Computed properties of TiTaO4 (P2/c)

The starting structure is a calculated one from the Open Quantum Materials Database.

The geometry is from r2SCAN (our DFT code, 500 eV cutoff) under symmetry constraints. Single-point runs followed with PBEsol+U (VASP; U = 4.2 eV on Ti d). Values from PBEsol (our DFT code) and the machine-learned potential MACE-MPA-0 follow a separate relaxation.

Computing times, on virtual CPUs of a shared AMD EPYC server
Method | k-points | One run
r2SCAN (our DFT code) | 7×6×6 | 80 s on 2 CPUs
r2SCAN (VASP) | 7×6×6 | not given
PBEsol (our DFT code) | 7×6×6 | 87 s on 1 CPU
PBEsol+U (VASP) | 7×6×6 | not given
OFR2 (VASP) | 7×6×6 | not given
r2SCAN+SOC (VASP) | 7×6×6 | not given
r2SCAN+rVV10 (our DFT code) | 7×6×6 | 91 s on 1 CPU
v2-sregTM (VASP) | 7×6×6 | not given
HSE06 (our DFT code) | 7×6×6 | 1.7 min on 8 CPUs
MACE-MPA-0 | n/a | under 1 s on 1 CPU
PBEsol+DMFT (w2dynamics) | 8×8×6 | not given
One run is the wall time to compute the 12-atom cell from scratch, at fixed geometry with those k-points, plus any analysis of its bands, orbitals and charges, which differs between methods. DMFT's k-points and times are for primitive cells, which can have fewer atoms, and one run covers its bands and all the iterations of its loop.

r2SCAN tends to overstate a metal's moments. r2SCAN often misses the gap of magnetic compounds like this one. The density of states is a broadened average over interpolated bands, and can be 20% or more from the value at the Fermi level itself. The spins were started parallel, and another order may lie lower.

The crystal is monoclinic, P2/c (No. 13), with a = 4.704 Å, b = 5.647 Å, c = 5.050 Å, β = 91.1°. Its sites are O 4g (0.235, 0.124, 0.409), 4g (0.277, 0.618, 0.419); Ti 2e (0, 0.144, 3/4); Ta 2f (1/2, 0.331, 1/4).

Formation energy (eV/atom): r2SCAN gives −3.140, PBEsol gives −2.925, MACE-MPA-0 gives −3.019
Spin moment per atom (μB): r2SCAN gives 0.17, PBEsol gives 0.16, PBEsol+U gives 0.17
Volume per atom (Å³): r2SCAN gives 11.18, PBEsol gives 11.01, MACE-MPA-0 gives 11.38
Density of states within 0.4 eV of E_F (states/eV per atom): r2SCAN gives 0.28, PBEsol gives 0.45, PBEsol+U gives 0.23
Highest phonon at Γ (cm⁻¹): PBEsol gives 729, MACE-MPA-0 gives 610

It has no band gap in r2SCAN, and the states at the Fermi level are mainly Ti d. Dynamical mean-field theory (PBEsol+DMFT in w2dynamics; U = 4.6 eV and J = 0.57 eV on Ti d; a static U of 8 eV on O p) describes the paramagnet at 600 K. Such results depend on U and J, and some true Mott insulators stay metals. The paramagnet is a metal whose quasiparticles are damped, so its mass enhancement is rough. It has a mass enhancement of 3.9 and unscreened d moments of up to 0.8 μB.

A sample of this composition has been made, with a cell that fits P42/mnm (quoted by Hiroi, 2015).

At 0 K, PBEsol finds almost no stiffness against one strain.